Relaxed structures: Sn2Mo2SSe7

Biaxial strain was applied to Sn2Mo2SSe7 in the (11-20) plane. Positive strain is tensile. The atoms and the rest of the lattice relaxed, so that the only stress is the imposed one.

Sn2Mo2SSe7 (P3m1), relaxed in rev-vdW-DF2 (VASP):
{"group": "P3m1", "cell": {"a": 3.471, "c": 26.011}, "sites": [["Mo", "1c", "2/3", "1/3", 0.1204], ["Mo", "1c", "2/3", "1/3", 0.626], ["S", "1a", 0, 0, 0.0643], ["Se", "1a", 0, 0, 0.1835], ["Se", "1a", 0, 0, 0.5637], ["Se", "1a", 0, 0, 0.6883], ["Se", "1c", "2/3", "1/3", 0.3016], ["Se", "1c", "2/3", "1/3", 0.4453], ["Se", "1c", "2/3", "1/3", 0.8059], ["Se", "1c", "2/3", "1/3", 0.9496], ["Sn", "1a", 0, 0, 0.3735], ["Sn", "1a", 0, 0, 0.8778]]}

Sn2Mo2SSe7 (P3m1), -1.6% biaxial strain in the (11-20) plane, relaxed in rev-vdW-DF2 (VASP):
{"group": "Cm", "cell": {"a": 5.916, "b": 3.508, "c": 25.59, "beta": 90.0}, "sites": [["Mo", "2a", 0.1685, 0.5, 0.6261], ["Mo", "2a", 0.1691, 0.5, 0.1202], ["S", "2a", 0.0038, 0, 0.0633], ["Se", "2a", 0.0035, 0, 0.5627], ["Se", "2a", 0.0035, 0, 0.6894], ["Se", "2a", 0.0038, 0, 0.1843], ["Se", "2a", 0.1616, 0.5, 0.9506], ["Se", "2a", 0.1617, 0.5, 0.4462], ["Se", "2a", 0.1618, 0.5, 0.8051], ["Se", "2a", 0.1619, 0.5, 0.3006], ["Sn", "2a", 0.0003, 0, 0.878], ["Sn", "2a", 0.0005, 0, 0.3735]]}

Sn2Mo2SSe7 (P3m1), -0.8% biaxial strain in the (11-20) plane, relaxed in rev-vdW-DF2 (VASP):
{"group": "Cm", "cell": {"a": 5.964, "b": 3.486, "c": 25.798, "beta": 90.0}, "sites": [["Mo", "2a", 0.1672, 0.5, 0.1203], ["Mo", "2a", 0.1673, 0.5, 0.6261], ["S", "2a", 0.0012, 0, 0.0638], ["Se", "2a", 0.0012, 0, 0.1839], ["Se", "2a", 0.0013, 0, 0.5632], ["Se", "2a", 0.0014, 0, 0.6889], ["Se", "2a", 0.1648, 0.5, 0.301], ["Se", "2a", 0.1648, 0.5, 0.4458], ["Se", "2a", 0.1649, 0.5, 0.9502], ["Se", "2a", 0.165, 0.5, 0.8054], ["Sn", "2a", 0.0004, 0, 0.3735], ["Sn", "2a", 0.0005, 0, 0.8779]]}

Sn2Mo2SSe7 (P3m1), +0.8% biaxial strain in the (11-20) plane, relaxed in rev-vdW-DF2 (VASP):
{"group": "Cm", "cell": {"a": 6.06, "b": 3.459, "c": 26.214, "beta": 90.0}, "sites": [["Mo", "2a", 0.334, 0, 0.8796], ["Mo", "2a", 0.3349, 0, 0.3741], ["S", "2a", 0.0012, 0, 0.9351], ["Se", "2a", 0.0011, 0, 0.817], ["Se", "2a", 0.0021, 0, 0.3123], ["Se", "2a", 0.0022, 0, 0.4359], ["Se", "2a", 0.3306, 0, 0.5554], ["Se", "2a", 0.3307, 0, 0.6977], ["Se", "2a", 0.3315, 0, 0.051], ["Se", "2a", 0.3317, 0, 0.1934], ["Sn", "2a", 0.0006, 0, 0.1221], ["Sn", "2a", 0.4995, 0.5, 0.6265]]}

Sn2Mo2SSe7 (P3m1), +1.6% biaxial strain in the (11-20) plane, relaxed in rev-vdW-DF2 (VASP):
{"group": "Cm", "cell": {"a": 6.108, "b": 3.447, "c": 26.422, "beta": 90.0}, "sites": [["Mo", "2a", 0.3349, 0, 0.3741], ["Mo", "2a", 0.3349, 0, 0.8795], ["S", "2a", 0.0026, 0, 0.9346], ["Se", "2a", 0.0025, 0, 0.8175], ["Se", "2a", 0.0028, 0, 0.4354], ["Se", "2a", 0.0028, 0, 0.3128], ["Se", "2a", 0.3294, 0, 0.5561], ["Se", "2a", 0.3294, 0, 0.0516], ["Se", "2a", 0.3294, 0, 0.6971], ["Se", "2a", 0.3298, 0, 0.1926], ["Sn", "2a", 0.0007, 0, 0.6265], ["Sn", "2a", 0.0009, 0, 0.122]]}

Sn2Mo2SSe7 (P3m1), +1.6% biaxial strain in the (11-20) plane, other dimensions held, relaxed in rev-vdW-DF2 (VASP):
{"group": "Cm", "cell": {"a": 6.108, "b": 3.471, "c": 26.422, "beta": 90.0}, "sites": [["Mo", "2a", 0.334, 0, 0.8794], ["Mo", "2a", 0.3344, 0, 0.3742], ["S", "2a", 0.0013, 0, 0.9345], ["Se", "2a", 0.0013, 0, 0.8175], ["Se", "2a", 0.0019, 0, 0.4353], ["Se", "2a", 0.002, 0, 0.313], ["Se", "2a", 0.3306, 0, 0.6965], ["Se", "2a", 0.3307, 0, 0.5563], ["Se", "2a", 0.3311, 0, 0.0524], ["Se", "2a", 0.3312, 0, 0.1924], ["Sn", "2a", 0.0005, 0, 0.6263], ["Sn", "2a", 0.001, 0, 0.1223]]}
